Relaxed structures: ScZn

In ScZn, every Sc atom was replaced by Y, La or Lu. Each began in the structure of ScZn, and the atoms and the lattice relaxed within its symmetry.

ScZn (Pm-3m), relaxed in rev-vdW-DF2 (CP2K):
{"group": "Pm-3m", "cell": {"a": 3.333}, "sites": [["Sc", "1a", 0, 0, 0], ["Zn", "1b", 0.5, 0.5, 0.5]]}

YZn (Pm-3m), relaxed in rev-vdW-DF2 (CP2K):
{"group": "Pm-3m", "cell": {"a": 3.56}, "sites": [["Y", "1a", 0, 0, 0], ["Zn", "1b", 0.5, 0.5, 0.5]]}

LaZn (Pm-3m), relaxed in rev-vdW-DF2 (CP2K):
{"group": "Pm-3m", "cell": {"a": 3.761}, "sites": [["La", "1a", 0, 0, 0], ["Zn", "1b", 0.5, 0.5, 0.5]]}

LuZn (Pm-3m), relaxed in rev-vdW-DF2 (CP2K):
{"group": "Pm-3m", "cell": {"a": 3.462}, "sites": [["Lu", "1a", 0, 0, 0], ["Zn", "1b", 0.5, 0.5, 0.5]]}

LuZn (Pm-3m), held on the lattice of ScZn, relaxed in PBEsol (VASP):
{"group": "Pm-3m", "cell": {"a": 3.304}, "sites": [["Lu", "1a", 0, 0, 0], ["Zn", "1b", 0.5, 0.5, 0.5]]}

LuZn (Pm-3m), held on the lattice of ScZn, relaxed in LDA (GPAW):
{"group": "Pm-3m", "cell": {"a": 3.255}, "sites": [["Lu", "1a", 0, 0, 0], ["Zn", "1b", 0.5, 0.5, 0.5]]}

LuZn (Pm-3m), held on the lattice of ScZn, relaxed in r2SCAN (GPAW):
{"group": "Pm-3m", "cell": {"a": 3.333}, "sites": [["Lu", "1a", 0, 0, 0], ["Zn", "1b", 0.5, 0.5, 0.5]]}

LuZn (Pm-3m), held on the lattice of ScZn, relaxed in rev-vdW-DF2 (CP2K):
{"group": "Pm-3m", "cell": {"a": 3.333}, "sites": [["Lu", "1a", 0, 0, 0], ["Zn", "1b", 0.5, 0.5, 0.5]]}
